Triclinic Pt4I3Br9 from first principles

This crystal was built from PtI3 (C2/c) by replacing 75% of the I by Br in an ordered pattern.

How was it computed?
The geometry is from r2SCAN (VASP, 450 eV cutoff). Single-point runs followed with the hybrid HSE06 (Quantum ESPRESSO). Values from PBEsol (GPAW) follow a separate relaxation.

Computing times, on virtual CPUs of a shared Intel Xeon server
Method | k-points | One run
r2SCAN (VASP) | 4×4×2 | not given
PBEsol (GPAW) | 4×4×2 | 2.9 min on 8 CPUs
r2SCANh (VASP) | 2×2×1 | not given
HSE06 (Quantum ESPRESSO) | 2×2×1 | not given
One run is the wall time to compute the 16-atom cell from scratch, at fixed geometry with those k-points, plus any analysis of its bands, orbitals and charges, which differs between methods.

Spin-orbit coupling is left out of the properties listed below, though the crystal holds I and Pt.

Where are the atoms?
The crystal is triclinic (P1). Its primitive cell in fractional coordinates:
a, b, c = 6.636, 6.637, 12.751 Å; α, β, γ = 95.92°, 96°, 119.69°
Br 0.8305 0.3364 0.6235
Br 0.1646 0.6568 0.3751
Br 0.6608 0.168 0.8811
Br 0.3474 0.839 0.1228
Br 0.6835 0.5503 0.1379
Br 0.314 0.4474 0.8613
Br 0.4449 0.3156 0.3574
Br 0.548 0.6788 0.6402
Br 0.0549 0.2499 0.1212
I 0.9559 0.772 0.8817
I 0.7701 0.9515 0.3753
I 0.2251 0.0381 0.6218
Pt 0.0043 0.5035 0.0027
Pt 0.4988 0.9958 0.4992
Pt 0.4112 0.587 0.2473
Pt 0.5859 0.4098 0.7517

What does the calculation predict?
Band gap (eV): r2SCAN gives 0.88, HSE06 gives 1.52, PBEsol gives 0.63
Volume per atom (Å³): r2SCAN gives 29.84, PBEsol gives 27.99
Harmonic-mean electron mass (m_e): r2SCAN gives 0.552, PBEsol gives 0.448
Harmonic-mean hole mass (m_e): r2SCAN gives 1.03

In r2SCAN the gap is direct; the valence edge is mainly Br p, Pt d and I p; the conduction edge is mainly Pt d, Br p and I p.

What is known of its stability?
At 0 K, the machine-learned potential PET-OMat-S+D3(BJ) finds no imaginary vibration in a supercell of 64 atoms. Its r2SCAN energy of mixing from PtI3 and PtBr3 in the C2/c structure is −12 meV/atom.